Relaxed structures: MoPt4Ni3

In MoPt4Ni3, one Ni atom in 12 (next to 4 Mo and 8 Pt) was replaced by Co, Cu or Au. All runs used one cell of 32 atoms, in which the atoms and the lattice relaxed.

MoPt4Ni3 (C2/m), spin-polarized, relaxed in r2SCAN:
{"group": "C2/m", "cell": {"a": 5.406, "b": 5.418, "c": 7.936, "beta": 109.87}, "sites": [["Mo", "2a", 0, 0, 0], ["Ni", "2b", 0, 0.5, 0], ["Ni", "4i", 0.2478, 0.5, 0.4934], ["Pt", "8j", 0.1244, 0.2501, 0.7484]]}

MoPt4Ni3 (started in C2/m), spin-polarized, relaxed in PBEsol (doubtful: it relaxed to a cell whose proportions differ from the given one's by over 8%):
{"group": "I4/mmm", "cell": {"a": 3.809, "c": 14.727}, "sites": [["Mo", "2a", 0, 0, 0], ["Ni", "2b", 0, 0, 0.5], ["Ni", "4e", 0, 0, 0.2522], ["Pt", "8g", 0, 0.5, 0.1262]]}

Co substituting for Ni (next to 4 Mo and 8 Pt) in MoPt4Ni3 (C2/m), 1 in 12, spin-polarized, relaxed in r2SCAN:
{"group": "C2/m", "cell": {"a": 10.83, "b": 10.831, "c": 7.94, "beta": 109.96}, "sites": [["Co", "2b", 0, 0.5, 0], ["Mo", "4g", 0, 0.2489, 0], ["Mo", "4i", 0.2493, 0, 0.0011], ["Ni", "2a", 0, 0, 0], ["Ni", "4e", 0.25, 0.25, 0], ["Ni", "4i", 0.1231, 0, 0.4925], ["Ni", "4i", 0.1258, 0.5, 0.4934], ["Ni", "8j", 0.127, 0.2499, 0.507], ["Pt", "8j", 0.0619, 0.3755, 0.7497], ["Pt", "8j", 0.0619, 0.1255, 0.7466], ["Pt", "8j", 0.188, 0.3756, 0.2524], ["Pt", "8j", 0.188, 0.1258, 0.2503]]}

Co substituting for Ni (next to 4 Mo and 8 Pt) in MoPt4Ni3 (C2/m), 1 in 12, spin-polarized, relaxed in PBEsol (doubtful: it relaxed to a cell whose proportions differ from the given one's by over 8%):
{"group": "C2/m", "cell": {"a": 10.766, "b": 10.767, "c": 7.846, "beta": 110.06}, "sites": [["Co", "2b", 0, 0.5, 0], ["Mo", "4g", 0, 0.2502, 0], ["Mo", "4i", 0.2498, 0.5, 0.0001], ["Ni", "2a", 0, 0, 0], ["Ni", "4e", 0.25, 0.25, 0], ["Ni", "4i", 0.1237, 0.5, 0.4957], ["Ni", "4i", 0.1242, 0, 0.4957], ["Ni", "8j", 0.1261, 0.2502, 0.5047], ["Pt", "8j", 0.0619, 0.125, 0.7473], ["Pt", "8j", 0.062, 0.3751, 0.7483], ["Pt", "8j", 0.1879, 0.3751, 0.252], ["Pt", "8j", 0.1881, 0.125, 0.2524]]}

Cu substituting for Ni (next to 4 Mo and 8 Pt) in MoPt4Ni3 (C2/m), 1 in 12, spin-polarized, relaxed in PBEsol (doubtful: it relaxed to a cell whose proportions differ from the given one's by over 8%):
{"group": "C2/m", "cell": {"a": 10.786, "b": 10.787, "c": 7.841, "beta": 110.12}, "sites": [["Cu", "2b", 0, 0.5, 0], ["Mo", "4g", 0, 0.247, 0], ["Mo", "4i", 0.247, 0, 0.0002], ["Ni", "2a", 0, 0, 0], ["Ni", "4e", 0.25, 0.25, 0], ["Ni", "4i", 0.1234, 0.5, 0.4945], ["Ni", "4i", 0.1243, 0, 0.4958], ["Ni", "8j", 0.126, 0.2503, 0.5042], ["Pt", "8j", 0.0618, 0.1251, 0.7467], ["Pt", "8j", 0.0621, 0.3748, 0.7479], ["Pt", "8j", 0.1882, 0.3748, 0.252], ["Pt", "8j", 0.1884, 0.1252, 0.2533]]}

Au substituting for Ni (next to 4 Mo and 8 Pt) in MoPt4Ni3 (C2/m), 1 in 12, spin-polarized, relaxed in r2SCAN:
{"group": "C2/m", "cell": {"a": 10.886, "b": 10.898, "c": 7.975, "beta": 109.93}, "sites": [["Au", "2b", 0, 0.5, 0], ["Mo", "4g", 0, 0.2449, 0], ["Mo", "4i", 0.2439, 0, 0.9982], ["Ni", "2a", 0, 0, 0], ["Ni", "4e", 0.25, 0.25, 0], ["Ni", "4i", 0.1226, 0.5, 0.4921], ["Ni", "4i", 0.1254, 0, 0.4916], ["Ni", "8j", 0.1254, 0.2499, 0.5063], ["Pt", "8j", 0.0615, 0.1243, 0.7491], ["Pt", "8j", 0.0625, 0.3724, 0.7407], ["Pt", "8j", 0.1884, 0.1241, 0.2536], ["Pt", "8j", 0.1919, 0.3716, 0.2562]]}

Au substituting for Ni (next to 4 Mo and 8 Pt) in MoPt4Ni3 (C2/m), 1 in 12, spin-polarized, relaxed in PBEsol (doubtful: it relaxed to a cell whose proportions differ from the given one's by over 8%):
{"group": "C2/m", "cell": {"a": 10.834, "b": 10.834, "c": 7.869, "beta": 110.14}, "sites": [["Au", "2a", 0, 0, 0], ["Mo", "4g", 0, 0.2557, 0], ["Mo", "4i", 0.2443, 0.5, 0.0002], ["Ni", "2b", 0, 0.5, 0], ["Ni", "4e", 0.25, 0.25, 0], ["Ni", "4i", 0.1231, 0.5, 0.4952], ["Ni", "4i", 0.1244, 0, 0.4944], ["Ni", "8j", 0.1258, 0.2507, 0.5031], ["Pt", "8j", 0.0616, 0.3754, 0.7476], ["Pt", "8j", 0.0629, 0.1274, 0.7414], ["Pt", "8j", 0.1879, 0.3753, 0.2529], ["Pt", "8j", 0.192, 0.1274, 0.258]]}
